Monoclinic TaNbWMo3 from first principles

This crystal was derived from TaNbWRu3 (Pm; itself made from NbRu by substitution) by replacing Ru by Mo.

r2SCAN: meta-GGA DFT (our DFT code), gave the structure
PBEsol: plane-wave DFT (our DFT code), relaxed for itself

Computing times, on virtual CPUs of a shared AMD EPYC server
Method | k-points | One run
r2SCAN (our DFT code) | 9×13×6 | 2.6 min on 1 CPU
PBEsol (our DFT code) | 9×13×6 | 98 s on 1 CPU
LAK (VASP) | 9×13×6 | not given
HSE06 (our DFT code) | 7×11×5 | 1.7 min on 6 CPUs
HSE12 (our DFT code) | 7×11×5 | 1.8 min on 6 CPUs
One run is the wall time to compute the 6-atom cell from scratch, at fixed geometry with those k-points, plus any analysis of its bands, orbitals and charges, which differs between methods.

To within 0.02 Å, the relaxed crystal has the higher symmetry Amm2. In a test of crystals so near a higher symmetry, about one in twenty had stopped over 1 meV per atom short of its minimum. The plasma energy is the unscreened one, from the bands' slopes on the Fermi surface, which was sampled on a fine grid of its own, and not on the k-mesh. It is not the plasmon's energy, which is shifted by transitions between bands. Among metals that have been measured, Drude fits to optical data mostly come within 10% of such values for simple and noble metals. They are up to about 40% lower for transition metals and their compounds, and lower still for strongly correlated ones. The mean over directions is a root mean square. Spin-orbit coupling can matter with Ta and W: in tests on metals with 5d elements, it lowered the plasma energy by 5% typically and 17% at most. The resistivity is only the part that phonons cause in a perfect, ordered crystal, by the Boltzmann equation with harmonic phonons and no thermal expansion. In tests, half of 74 compounds measured 1.1 to 2 times r2SCAN's value, or 1.2 to 2.1 times PBEsol's, in part from their defects. A quarter measured more, carbides often several times as much, and a few about a third less than was computed. Spin-orbit coupling is left out, and can matter with Ta or W: in tests with Ta, W, Re, Ir and Pt, leaving it out put the resistivity 4 to 36% low. The mean over directions is the inverse of the mean conductivity, and is near a polycrystal's value.

Property | r2SCAN | PBEsol
Formation energy (eV/atom) | −0.139 | −0.135
Volume per atom (Å³) | 16.35 | 16.03
Resistivity from phonons at 300 K (mean over directions), in μΩ cm | 4.4 | 4.2
Drude plasma energy (mean over directions), in eV | 7.45 | 7.69

It has no band gap in r2SCAN. It has none in HSE06 or HSE12 either.

At 0 K, r2SCAN finds no imaginary vibration in a supercell of 144 atoms.

Monoclinic, Pm (No. 6), with a = 4.524 Å, b = 3.195 Å, c = 7.152 Å, β = 108.4°
Nb 1a (0.666, 0, 0.333)
Mo 1b (0.500, 1/2, 0.001), 1b (0.164, 1/2, 0.328), 1b (0.836, 1/2, 0.672)
Ta 1a (0.334, 0, 0.668)
W 1a (0.999, 0, 0.999)